Relaxed structures: Ti6RhCu

In Ti6RhCu, one Cu atom in 4 was replaced by Ni or Ag. All runs used one cell of 32 atoms, in which the atoms and the lattice relaxed.

Ti6RhCu (Fmmm), relaxed in r2SCAN:
{"group": "Fmmm", "cell": {"a": 6.057, "b": 6.059, "c": 13.69}, "sites": [["Cu", "4b", 0, 0, 0.5], ["Rh", "4a", 0, 0, 0], ["Ti", "8i", 0, 0, 0.25], ["Ti", "16j", 0.25, 0.25, 0.1159]]}

Ti6RhCu (Fmmm), relaxed in PBEsol:
{"group": "Fmmm", "cell": {"a": 6.017, "b": 6.018, "c": 13.496}, "sites": [["Cu", "4b", 0, 0, 0.5], ["Rh", "4a", 0, 0, 0], ["Ti", "8i", 0, 0, 0.2499], ["Ti", "16j", 0.25, 0.25, 0.1168]]}

Ti6RhCu (Fmmm), relaxed in HSE06:
{"group": "Fmmm", "cell": {"a": 5.977, "b": 5.978, "c": 14.067}, "sites": [["Cu", "4b", 0, 0, 0.5], ["Rh", "4a", 0, 0, 0], ["Ti", "8i", 0, 0, 0.2504], ["Ti", "16j", 0.25, 0.25, 0.1156]]}

Ti6RhCu (started in Fmmm), relaxed in HSEsol:
{"group": "C2/m", "cell": {"a": 5.936, "b": 5.935, "c": 7.542, "beta": 113.17}, "sites": [["Cu", "2b", 0, 0.5, 0], ["Rh", "2a", 0, 0, 0], ["Ti", "4i", 0.25, 0.5, 0.4996], ["Ti", "8j", 0.1343, 0.25, 0.7687]]}

Ni substituting for Cu in Ti6RhCu (Fmmm), 1 in 4, relaxed in r2SCAN:
{"group": "C2/m", "cell": {"a": 12.135, "b": 12.132, "c": 7.447, "beta": 114.04}, "sites": [["Cu", "2a", 0, 0, 0], ["Cu", "4e", 0.25, 0.25, 0], ["Ni", "2b", 0, 0.5, 0], ["Rh", "4g", 0, 0.2503, 0], ["Rh", "4i", 0.2499, 0.5, 0.0009], ["Ti", "4i", 0.1244, 0.5, 0.4996], ["Ti", "4i", 0.1258, 0, 0.5011], ["Ti", "8j", 0.0665, 0.1249, 0.7676], ["Ti", "8j", 0.0668, 0.3761, 0.7704], ["Ti", "8j", 0.1252, 0.2504, 0.5007], ["Ti", "8j", 0.1814, 0.3757, 0.23], ["Ti", "8j", 0.1829, 0.1245, 0.232]]}

Ni substituting for Cu in Ti6RhCu (Fmmm), 1 in 4, relaxed in PBEsol:
{"group": "C2/m", "cell": {"a": 12.049, "b": 12.047, "c": 7.355, "beta": 114.17}, "sites": [["Cu", "2a", 0, 0, 0], ["Cu", "4e", 0.25, 0.25, 0], ["Ni", "2b", 0, 0.5, 0], ["Rh", "4g", 0, 0.2501, 0], ["Rh", "4i", 0.2499, 0, 0.9991], ["Ti", "4i", 0.1246, 0.5, 0.5001], ["Ti", "4i", 0.1258, 0, 0.5014], ["Ti", "8j", 0.0661, 0.1249, 0.7659], ["Ti", "8j", 0.0664, 0.3761, 0.7689], ["Ti", "8j", 0.1251, 0.2504, 0.5004], ["Ti", "8j", 0.1818, 0.3758, 0.2316], ["Ti", "8j", 0.1833, 0.1246, 0.2336]]}

Ni substituting for Cu in Ti6RhCu (Fmmm), 1 in 4, relaxed in HSE06:
{"group": "C2/m", "cell": {"a": 11.97, "b": 11.973, "c": 7.596, "beta": 113.2}, "sites": [["Cu", "2a", 0, 0, 0], ["Cu", "4e", 0.25, 0.25, 0], ["Ni", "2b", 0, 0.5, 0], ["Rh", "4g", 0, 0.2507, 0], ["Rh", "4i", 0.2496, 0.5, 0.001], ["Ti", "4i", 0.1245, 0.5, 0.5004], ["Ti", "4i", 0.1257, 0, 0.5008], ["Ti", "8j", 0.0664, 0.1247, 0.7684], ["Ti", "8j", 0.067, 0.376, 0.7716], ["Ti", "8j", 0.1254, 0.2506, 0.5015], ["Ti", "8j", 0.1812, 0.3758, 0.229], ["Ti", "8j", 0.1823, 0.1245, 0.2311]]}

Ni substituting for Cu in Ti6RhCu (Fmmm), 1 in 4, relaxed in HSEsol:
{"group": "C2/m", "cell": {"a": 11.889, "b": 11.882, "c": 7.5, "beta": 113.34}, "sites": [["Cu", "2a", 0, 0, 0], ["Cu", "4e", 0.25, 0.25, 0], ["Ni", "2b", 0, 0.5, 0], ["Rh", "4g", 0, 0.2506, 0], ["Rh", "4i", 0.2495, 0.5, 0.001], ["Ti", "4i", 0.1246, 0.5, 0.5003], ["Ti", "4i", 0.126, 0, 0.5014], ["Ti", "8j", 0.0664, 0.1247, 0.7682], ["Ti", "8j", 0.067, 0.376, 0.7713], ["Ti", "8j", 0.1252, 0.2505, 0.5009], ["Ti", "8j", 0.1812, 0.3757, 0.2291], ["Ti", "8j", 0.1825, 0.1244, 0.2312]]}

Ag substituting for Cu in Ti6RhCu (Fmmm), 1 in 4, relaxed in r2SCAN:
{"group": "C2/m", "cell": {"a": 12.181, "b": 12.177, "c": 7.489, "beta": 114.0}, "sites": [["Ag", "2b", 0, 0.5, 0], ["Cu", "2a", 0, 0, 0], ["Cu", "4e", 0.25, 0.25, 0], ["Rh", "4g", 0, 0.2499, 0], ["Rh", "4i", 0.2496, 0.5, 0.998], ["Ti", "4i", 0.123, 0, 0.5002], ["Ti", "4i", 0.1271, 0.5, 0.4987], ["Ti", "8j", 0.0672, 0.1243, 0.7705], ["Ti", "8j", 0.0682, 0.372, 0.761], ["Ti", "8j", 0.1242, 0.2477, 0.4981], ["Ti", "8j", 0.1827, 0.1245, 0.233], ["Ti", "8j", 0.1872, 0.3721, 0.2358]]}

Ag substituting for Cu in Ti6RhCu (Fmmm), 1 in 4, relaxed in PBEsol:
{"group": "C2/m", "cell": {"a": 12.101, "b": 12.097, "c": 7.388, "beta": 114.17}, "sites": [["Ag", "2b", 0, 0.5, 0], ["Cu", "2a", 0, 0, 0], ["Cu", "4e", 0.25, 0.25, 0], ["Rh", "4g", 0, 0.2502, 0], ["Rh", "4i", 0.2494, 0.5, 0.9984], ["Ti", "4i", 0.1233, 0, 0.5003], ["Ti", "4i", 0.1269, 0.5, 0.4989], ["Ti", "8j", 0.0668, 0.1243, 0.7686], ["Ti", "8j", 0.0677, 0.3722, 0.7594], ["Ti", "8j", 0.1241, 0.248, 0.4976], ["Ti", "8j", 0.1831, 0.1245, 0.2346], ["Ti", "8j", 0.1875, 0.3722, 0.2377]]}

Ag substituting for Cu in Ti6RhCu (Fmmm), 1 in 4, relaxed in HSE06:
{"group": "C2/m", "cell": {"a": 12.029, "b": 12.029, "c": 7.626, "beta": 113.21}, "sites": [["Ag", "2b", 0, 0.5, 0], ["Cu", "2a", 0, 0, 0], ["Cu", "4e", 0.25, 0.25, 0], ["Rh", "4g", 0, 0.25, 0], ["Rh", "4i", 0.2493, 0.5, 0.9976], ["Ti", "4i", 0.1217, 0, 0.4996], ["Ti", "4i", 0.1268, 0.5, 0.4982], ["Ti", "8j", 0.0672, 0.1242, 0.771], ["Ti", "8j", 0.0681, 0.372, 0.7617], ["Ti", "8j", 0.1239, 0.2471, 0.4989], ["Ti", "8j", 0.1824, 0.1245, 0.2325], ["Ti", "8j", 0.187, 0.3723, 0.2354]]}

Ag substituting for Cu in Ti6RhCu (Fmmm), 1 in 4, relaxed in HSEsol:
{"group": "C2/m", "cell": {"a": 11.945, "b": 11.943, "c": 7.527, "beta": 113.36}, "sites": [["Ag", "2b", 0, 0.5, 0], ["Cu", "2a", 0, 0, 0], ["Cu", "4e", 0.25, 0.25, 0], ["Rh", "4g", 0, 0.2503, 0], ["Rh", "4i", 0.249, 0.5, 0.9976], ["Ti", "4i", 0.1217, 0, 0.5], ["Ti", "4i", 0.1271, 0.5, 0.4983], ["Ti", "8j", 0.0672, 0.1241, 0.7712], ["Ti", "8j", 0.0681, 0.3719, 0.7612], ["Ti", "8j", 0.1238, 0.2467, 0.4985], ["Ti", "8j", 0.1824, 0.1244, 0.2327], ["Ti", "8j", 0.1871, 0.3721, 0.2356]]}
